Crystal record: Sr5Cr2VO10 (I4mm)

The starting structure is that of Sr5Ni2BiO10 (I4/mmm), with Bi replaced by V, and Ni replaced by Cr.

Method
VASP relaxed the atoms and the lattice in PBE+U, with PBE PAW potentials (O, V_pv, Cr_pv, Sr_sv), a 520 eV cutoff, Gaussian smearing of 0.05 eV, U = 3.25 eV on V d, U = 3.7 eV on Cr d and 4×4×4 k-points along the computed cell's own vectors. r2SCAN was run once at that geometry, with no U, from the same starting spins. Its potential for Cr has the 3p shell in the core. The spins are collinear and spin–orbit coupling is left out, so no moment has an orbital part. An atom's moment is the part within a sphere round it, so the atoms' moments needn't add up to the cell's. In a test, such moments on V to Ni lay typically 0.2 to 0.4 μB from measured ordered moments. In a test, a search of spin orders like the one below ended with antiparallel spins for three in four known antiferromagnets, and with parallel ones for seven in eight ferromagnets.

Computing times, on virtual CPUs of a shared Intel Xeon server
Method | k-points | Work | Runs | Total CPU time
PBE+U (VASP) | 4×4×4 | 1 cell of 18 atoms, relaxed | 12 | 2.7 h
r2SCAN (VASP) | 4×4×4 | 1 cell of 18 atoms, fixed geometry | 1 | 29 min
A total includes any relaxation, mostly from another method's geometry, and further runs for band edges, spin states, other properties or references, whose cells and meshes can differ.

A machine-learned potential finds that the relaxed structure, once disturbed, distorts and gains about 138 meV per atom or more. The relaxed crystal lies within 0.1 Å of the higher symmetry I4/mmm. In a test of crystals so near a higher symmetry, about one in twenty had stopped over 1 meV per atom short of its minimum. In a metal, r2SCAN tends to overstate moments. The PBE+U formation energy is against the pure elements, each relaxed by the same method but with no U on V or Cr. It includes the fitted corrections of Wang et al. (2021) that the Materials Project uses: −0.687 eV for each O, −1.700 eV for each V and −1.999 eV for each Cr. In a test on known compounds, such values lay typically 0.05 eV per atom from measured enthalpies, and over 0.18 in one case of ten. It doesn't show whether the crystal is stable against other compounds.

Structure
The crystal is tetragonal, I4mm (No. 107), with a = 5.411 Å, c = 17.639 Å. These and the sites are of the conventional cell, and the computed one has 18 atoms.

Element | Site | Position | Spin moment in PBE+U (μB) | Spin moment in r2SCAN (μB)
O | 8c | 0.2475, 0.2475, 0.2497 | 0.03 | 0.01
O | 2a | 0, 0, 0.1335 | 0.02 | 0.00
O | 2a | 0, 0, 0.8664 | −0.02 | −0.01
O | 2a | 0, 0, 0.6044 | −0.09 | −0.10
O | 2a | 0, 0, 0.3973 | −0.08 | −0.10
O | 4b | 0, 1/2, 0.0002 | −0.09 | −0.07
V | 2a | 0, 0, 0.5006 | 1.72 | 1.67
Cr | 2a | 0, 0, 0.7569 | 2.82 | 2.60
Cr | 2a | 0, 0, 0.2420 | −2.51 | −2.41
Sr | 2a | 0, 0, 0.9997 | 0.00 | 0.00
Sr | 4b | 0, 1/2, 0.1446 | 0.00 | 0.00
Sr | 4b | 0, 1/2, 0.3553 | 0.00 | 0.00

Results
Net spin moment of the 18-atom cell: PBE+U gives 1.97 μB, r2SCAN gives 1.73 μB
Formation energy: PBE+U gives −2.713 eV/atom
Volume: PBE+U gives 14.34 Å³ per atom

In PBE+U the state given has antiparallel spins that don't cancel, and no gap or one of under 0.1 eV. Its spins started with sizes of 3 μB on V and 4 μB on Cr. The crystal was first relaxed from a start with parallel spins, and two other patterns of signs were then tried at that geometry. The lower lay 44 meV per atom of Cr or V below the first state, so it was relaxed in its turn and is the one given. The first had parallel spins, with a net moment of 7.00 μB for this cell. An order that wasn't tried may lie lower. The relaxation kept the symmetry of the atoms and their starting spins. Any distortions of under 0.02 Å were then averaged out. The crystal started in the space group I4/mmm and ended in I4mm. That change may belong to this one state at 0 K, and need not be seen in a sample.